Computed properties of HfTiPd2Ge2 (R3m)

HfTiPd2Ge2 was built from HfTiPt2Ge2 (R3m; itself made from TiPtGe by substitution) by replacing Pt by Pd.

How was it computed?
Structure relaxed by r2SCAN in the program VASP. Also run on that structure: G0W0@PBE (VASP). Relaxed separately: PBEsol (GPAW).

Computing times, on virtual CPUs of a shared server
Method | k-points | One run
r2SCAN (VASP) | 7×7×7 | not given
r2SCAN (GPAW) | 7×7×7 | 6.9 min on 8 CPUs
PBEsol (GPAW) | 7×7×7 | 4.1 min on 4 CPUs
LAK (VASP) | 7×7×7 | not given
HSE06 (VASP) | 4×4×4 | not given
G0W0@PBE (VASP) | 3×3×3 | not given
One run is the wall time to compute the 6-atom cell from scratch, at fixed geometry with those k-points, plus any analysis of its bands, orbitals and charges, which differs between methods.

The G0W0@PBE k-mesh misses a band edge, which was reached by a step of 0.29 eV along the r2SCAN bands.

Where are the atoms?
The crystal is trigonal (R3m). Its primitive cell in JSON:
{"lattice_angstrom": [[2.1248, -3.6802, 0.0], [2.1248, 3.6802, 0.0], [-2.1248, 1.2267, 6.9408]], "species": ["Ti", "Ge", "Ge", "Hf", "Pd", "Pd"], "fractional": [[0.0, 0.0, 0.0001], [0.5022, 0.2511, 0.7534], [0.4971, 0.7485, 0.2456], [0.9997, 0.4999, 0.4996], [0.7545, 0.8773, 0.6318], [0.7464, 0.3732, 0.1196]]}

What does the calculation predict?
Band gap (eV): r2SCAN gives 0.72, G0W0@PBE gives 0.84, PBEsol gives 0.65
Formation energy (eV/atom): r2SCAN gives −0.731, PBEsol gives −0.709
Volume per atom (Å³): r2SCAN gives 18.09, PBEsol gives 17.84
Harmonic-mean electron mass (m_e): r2SCAN gives 0.938, PBEsol gives 0.874

In r2SCAN the gap is indirect; the valence edge is mainly Ti d and Hf d; the conduction edge is mainly Pd d and Ti d. Local-orbital BLYP in the program SIESTA disagrees on the volume per atom, giving 19.41 Å³.

What is known of its stability?
At 0 K, the machine-learned potential SevenNet-0 finds no imaginary vibration in a supercell of 24 atoms.